Relaxed structures: Cu2In

Films of Cu2In with (001) faces were cut to different thicknesses. Each has the bulk's composition, and bare surfaces. The in-plane lattice was held at the bulk's, and all atoms relaxed.

Cu2In (Cmcm), relaxed in r2SCAN+D4:
{"group": "Cmcm", "cell": {"a": 8.762, "b": 4.685, "c": 4.303}, "sites": [["Cu", "8g", 0.1909, 0.1653, 0.75], ["In", "4c", 0, 0.2828, 0.25]]}

The (001) surface of Cu2In (Cmcm), 4.3 Å film, relaxed in r2SCAN:
6
Lattice="4.736 0 0 -2.368 4.4152 0 0 0 15.1367" pbc="T T F"
In 3.29 0 6.212
Cu 0.875 1.508 6.618
Cu -1.493 2.907 6.618
Cu 3.861 1.508 8.519
Cu 1.493 2.907 8.519
In 1.446 0 8.925

The (001) surface of Cu2In (Cmcm), 4.3 Å film, relaxed in PBEsol:
6
Lattice="4.715 0 0 -2.3575 4.3886 0 0 0 15.1367" pbc="T T F"
In 3.266 0 6.221
Cu 0.867 1.493 6.622
Cu -1.491 2.896 6.622
Cu 3.848 1.493 8.514
Cu 1.491 2.896 8.514
In 1.449 0 8.916

The (001) surface of Cu2In (Cmcm), 4.3 Å film, relaxed in r2SCAN+D4:
6
Lattice="4.7078 0 0 -2.3539 4.3915 0 0 0 15.1367" pbc="T T F"
In 3.268 0 6.201
Cu 0.875 1.497 6.614
Cu -1.479 2.895 6.614
Cu 3.833 1.497 8.523
Cu 1.479 2.895 8.523
In 1.439 0 8.936

The (001) surface of Cu2In (Cmcm), 6.4 Å film, relaxed in r2SCAN:
9
Lattice="4.736 0 0 -2.368 4.4152 0 0 0 17.2733" pbc="T T F"
In 3.331 0 6.178
Cu 0.799 1.68 6.573
Cu 3.167 2.735 6.573
In 1.439 0 8.637
Cu -0.814 1.55 8.637
Cu 1.554 2.865 8.637
Cu 0.799 1.68 10.701
Cu 3.167 2.735 10.701
In 3.331 0 11.095

The (001) surface of Cu2In (Cmcm), 6.4 Å film, relaxed in PBEsol:
9
Lattice="4.715 0 0 -2.3575 4.3886 0 0 0 17.2733" pbc="T T F"
In 3.307 0 6.195
Cu 0.793 1.66 6.583
Cu 3.151 2.728 6.583
In 1.447 0 8.637
Cu -0.805 1.532 8.637
Cu 1.552 2.856 8.637
Cu 0.793 1.66 10.69
Cu 3.151 2.728 10.69
In 3.307 0 11.079

The (001) surface of Cu2In (Cmcm), 6.4 Å film, relaxed in r2SCAN+D4:
9
Lattice="4.7078 0 0 -2.3539 4.3915 0 0 0 17.2733" pbc="T T F"
In 3.302 0 6.171
Cu 0.805 1.653 6.57
Cu 3.159 2.738 6.57
In 1.431 0 8.637
Cu 3.884 1.535 8.637
Cu 1.53 2.856 8.637
Cu 0.805 1.653 10.704
Cu 3.159 2.738 10.704
In 3.302 0 11.102

The (001) surface of Cu2In (Cmcm), 8.5 Å film, relaxed in r2SCAN:
12
Lattice="4.736 0 0 -2.368 4.4152 0 0 0 19.41" pbc="T T F"
In 3.281 0 6.162
Cu 0.762 1.689 6.551
Cu 3.13 2.726 6.551
In 1.386 0 8.573
Cu -0.792 1.637 8.647
Cu 1.576 2.778 8.647
In 3.35 0 10.837
Cu 0.792 1.637 10.763
Cu 3.16 2.778 10.763
Cu -0.762 1.689 12.859
Cu 1.606 2.726 12.859
In 1.455 0 13.248

The (001) surface of Cu2In (Cmcm), 8.5 Å film, relaxed in PBEsol:
12
Lattice="4.715 0 0 -2.3575 4.3886 0 0 0 19.41" pbc="T T F"
In 3.266 0 6.189
Cu 0.758 1.671 6.565
Cu 3.115 2.717 6.565
In 1.388 0 8.58
Cu -0.79 1.619 8.651
Cu 1.567 2.77 8.651
In 3.327 0 10.83
Cu 0.79 1.619 10.759
Cu 3.148 2.77 10.759
Cu -0.758 1.671 12.845
Cu 1.6 2.717 12.845
In 1.449 0 13.221

The (001) surface of Cu2In (Cmcm), 8.5 Å film, relaxed in r2SCAN+D4:
12
Lattice="4.7078 0 0 -2.3539 4.3915 0 0 0 19.41" pbc="T T F"
In 3.256 0 6.156
Cu 0.769 1.662 6.549
Cu 3.123 2.729 6.549
In 1.384 0 8.577
Cu -0.799 1.616 8.646
Cu 1.555 2.775 8.646
In 3.323 0 10.833
Cu 0.799 1.616 10.764
Cu 3.153 2.775 10.764
Cu -0.769 1.662 12.861
Cu 1.585 2.729 12.861
In 1.452 0 13.254

The (001) surface of Cu2In (Cmcm), 10.7 Å film, relaxed in r2SCAN:
15
Lattice="4.736 0 0 -2.368 4.4152 0 0 0 21.5466" pbc="T T F"
In 3.377 0 6.149
Cu 0.775 1.736 6.536
Cu 3.143 2.679 6.536
In 1.377 0 8.509
Cu -0.786 1.649 8.653
Cu 1.582 2.767 8.653
In 3.35 0 10.773
Cu 0.794 1.631 10.773
Cu 3.162 2.784 10.773
Cu -0.786 1.649 12.894
Cu 1.582 2.767 12.894
In 1.377 0 13.038
Cu 0.775 1.736 15.01
Cu 3.143 2.679 15.01
In 3.377 0 15.397

The (001) surface of Cu2In (Cmcm), 10.7 Å film, relaxed in PBEsol:
15
Lattice="4.715 0 0 -2.3575 4.3886 0 0 0 21.5466" pbc="T T F"
In 3.341 0 6.185
Cu 0.773 1.704 6.555
Cu 3.131 2.684 6.555
In 1.381 0 8.54
Cu -0.781 1.633 8.656
Cu 1.577 2.756 8.656
In 3.346 0 10.773
Cu 0.789 1.63 10.773
Cu 3.147 2.758 10.773
Cu -0.781 1.633 12.89
Cu 1.577 2.756 12.89
In 1.381 0 13.007
Cu 0.773 1.704 14.992
Cu 3.131 2.684 14.992
In 3.341 0 15.362

The (001) surface of Cu2In (Cmcm), 10.7 Å film, relaxed in r2SCAN+D4:
15
Lattice="4.7078 0 0 -2.3539 4.3915 0 0 0 21.5466" pbc="T T F"
In 3.337 0 6.16
Cu 0.794 1.697 6.535
Cu 3.148 2.695 6.535
In 1.372 0 8.533
Cu -0.799 1.624 8.647
Cu 1.555 2.767 8.647
In 3.336 0 10.773
Cu 0.793 1.625 10.773
Cu 3.146 2.766 10.773
Cu -0.799 1.624 12.899
Cu 1.555 2.767 12.899
In 1.372 0 13.014
Cu 0.794 1.697 15.011
Cu 3.148 2.695 15.011
In 3.337 0 15.387
